Computed properties of ScMoN2 (Pmm2)

ScMoN2 was built from MoN (P-6m2) by replacing 50% of the Mo by V in an ordered pattern, then replacing V by Sc.

We optimised the atoms and lattice with plane-wave r2SCAN in VASP, keeping the symmetry. We then ran RPA@r2SCAN (VASP) on the result. For comparison we relaxed it with PBEsol (Quantum ESPRESSO) and the machine-learned potential PET-MAD-S 1.6.

Computing times, on virtual CPUs of a shared AMD EPYC server
Method | k-points | One run
r2SCAN (VASP) | 14×14×8 | not given
PBEsol (Quantum ESPRESSO) | 14×14×8 | 60 s on 6 CPUs
MS-PBEl (VASP) | 14×14×8 | not given
RPA@r2SCAN (VASP) | n/a | not given
PET-MAD-S 1.6 | n/a | under 1 s on 1 CPU
One run is the wall time to compute the 4-atom cell from scratch, at fixed geometry with those k-points, plus any analysis of its bands, orbitals and charges, which differs between methods. The RPA's time for a cell covers about twenty starts of its program, on the primitive cell and several k-meshes, which count as one run.

The RPA's numerical error is about 5 meV per atom in a crystal with a clear gap and 15 in one without, or at times three times that, so it doesn't resolve smaller differences. The Fermi velocity is from interpolated bands, which at times puts it 10 to 20% too low. The density of states is a broadened average over interpolated bands, and can be 20% or more from the value at the Fermi level itself.

Property | r2SCAN | PBEsol | RPA@r2SCAN | PET-MAD-S 1.6
Formation energy (eV/atom) | −1.107 | −1.138 | −0.945 | −1.242
Volume per atom (Å³) | 10.73 | 10.44 | n/a | 10.61
Bulk modulus (GPa) | n/a | n/a | n/a | 239
Density of states at E_F (states/eV per atom) | 0.66 | 0.68 | n/a | n/a
Mean Fermi velocity (10⁵ m/s) | 2.2 | 2.2 | n/a | n/a

It has no band gap in r2SCAN, and the states at the Fermi level are mainly Mo d and Sc d. The hybrid HSE06 in the program VASP has no result, as it failed a test of convergence.

At 0 K, PET-MAD-S 1.6 finds no imaginary vibration in a supercell of 32 atoms.

data_ScMoN2
_symmetry_space_group_name_H-M 'Pmm2'
_symmetry_Int_Tables_number 25
_cell_length_a 2.803
_cell_length_b 2.95
_cell_length_c 5.192
_cell_angle_alpha 90
_cell_angle_beta 90
_cell_angle_gamma 90
loop_
_atom_site_label
_atom_site_fract_x
_atom_site_fract_y
_atom_site_fract_z
N1 0.5 0 0.8158
N2 0.5 0.5 0.3452
Sc1 0 0.5 0.994
Mo1 0 0 0.5116